Relaxed structures: VMn

Shear strain was applied to VMn between [001] and [110]. The strain is the decrease of the right angle between them, in hundredths of a radian. Only the atoms relaxed in the strained cells.

VMn (Pm-3m), +1.8% shear strain between [001] and [110], relaxed in PBEsol (Quantum ESPRESSO):
{"group": "C2/m", "cell": {"a": 4.012, "b": 4.012, "c": 2.837, "beta": 91.03}, "sites": [["Mn", "2a", 0, 0, 0], ["V", "2d", 0, 0.5, 0.5]]}

VMn (Pm-3m), +3.6% shear strain between [001] and [110], relaxed in PBEsol (Quantum ESPRESSO):
{"group": "C2/m", "cell": {"a": 4.012, "b": 4.012, "c": 2.837, "beta": 92.06}, "sites": [["Mn", "2a", 0, 0, 0], ["V", "2d", 0, 0.5, 0.5]]}

VMn (Pm-3m), +5.4% shear strain between [001] and [110], relaxed in PBEsol (Quantum ESPRESSO):
{"group": "C2/m", "cell": {"a": 4.013, "b": 4.012, "c": 2.838, "beta": 93.09}, "sites": [["Mn", "2a", 0, 0, 0], ["V", "2d", 0, 0.5, 0.5]]}
